Relaxed structures: Ta2N

In Ta2N, every Ta atom was replaced by Ti, Ru or W. Each began in the structure of Ta2N, and the atoms and the lattice relaxed within its symmetry.

Ru2N (I41/amd), unstable to distortion according to a learned potential, relaxed in PBEsol (VASP):
{"group": "I4_1/amd", "origin": 2, "cell": {"a": 4.023, "c": 8.205}, "sites": [["N", "4b", 0, 0.25, 0.375], ["Ru", "8e", 0, 0.25, 0.1081]]}

W2N (I41/amd), held on the lattice of Ta2N, relaxed in PBEsol (VASP):
{"group": "I4_1/amd", "origin": 2, "cell": {"a": 4.376, "c": 8.135}, "sites": [["N", "4b", 0, 0.25, 0.375], ["W", "8e", 0, 0.25, 0.1111]]}
